Relaxed structures: Be

The crystal structure of Be was changed from hcp to bcc, P42/mnm or fcc. The composition was held, and the atoms and the lattice relaxed within each structure's symmetry.

Be (Im-3m), unstable to distortion according to a learned potential, relaxed in PBEsol (VASP):
{"group": "Im-3m", "cell": {"a": 2.495}, "sites": [["Be", "2a", 0, 0, 0]]}

Be (P42/mnm), unstable to distortion according to a learned potential, relaxed in PBEsol (VASP):
{"group": "P4_2/mnm", "cell": {"a": 3.743, "c": 2.272}, "sites": [["Be", "4f", 0.2027, 0.7973, 0.5]]}

Be (Fm-3m), relaxed in PBEsol (VASP):
{"group": "Fm-3m", "cell": {"a": 3.149}, "sites": [["Be", "4a", 0, 0, 0]]}
